Computed properties of Sr2PdCoSi2 (P-4m2)

This crystal was built from Sr2IrCoSi2 (P-4m2) by replacing Ir by Pd.

Method
Structure relaxed by PBEsol in the program VASP. Relaxed separately: r2SCAN (VASP) and MS-PBEl (VASP).

Computing times, on virtual CPUs of a shared Intel Xeon server
Method | k-points | One run
PBEsol (VASP) | 9×9×4 | 3 min on 2 CPUs
r2SCAN (VASP) | 9×9×4 | 3.9 min on 8 CPUs
MS-PBEl (VASP) | 9×9×4 | 3.8 min on 12 CPUs
One run is the wall time to compute the 6-atom cell from scratch, at fixed geometry with those k-points, plus any analysis of its bands, orbitals and charges, which differs between methods.

MS-PBEl is a meta-GGA “made simple”, meant for molecules on metals. The density of states is a broadened average over interpolated bands, and can be 20% or more from the value at the Fermi level itself. Bulk Sr2PdCoSi2 was computed with parallel spins. At its relaxed geometry under PBEsol, one antiparallel start ends within 15 meV per magnetic atom, so the true order is left open.

Structure
data_Sr2PdCoSi2
_symmetry_space_group_name_H-M 'P-4m2'
_symmetry_Int_Tables_number 115
_cell_length_a 3.988
_cell_length_b 3.988
_cell_length_c 8.65
_cell_angle_alpha 90
_cell_angle_beta 90
_cell_angle_gamma 90
loop_
_atom_site_label
_atom_site_fract_x
_atom_site_fract_y
_atom_site_fract_z
Si1 0.5 0 0.1447
Co1 0 0 0
Sr1 0 0.5 0.3101
Pd1 0.5 0.5 0

Properties
Property | PBEsol | r2SCAN | MS-PBEl
Formation energy (eV/atom) | −0.546 | −0.520 | −0.475
Spin moment per atom (μB) | 0.07 | 0.13 | 0.15
Volume per atom (Å³) | 22.93 | 24.55 | 25.02
Bulk modulus (GPa) | 27 | n/a | n/a
Density of states at E_F (states/eV per atom) | 0.64 | 0.53 | 0.55
Shear modulus (GPa) | 22 | n/a | n/a
Debye temperature from elasticity (K) | 248 | n/a | n/a
Highest phonon at Γ (cm⁻¹) | 373 | n/a | n/a

It has no band gap in PBEsol. The machine-learned potential SevenNet-0 has no result, as it relaxes the crystal to another structure.

Stability
At 0 K, PBEsol finds no imaginary vibration at the zone centre.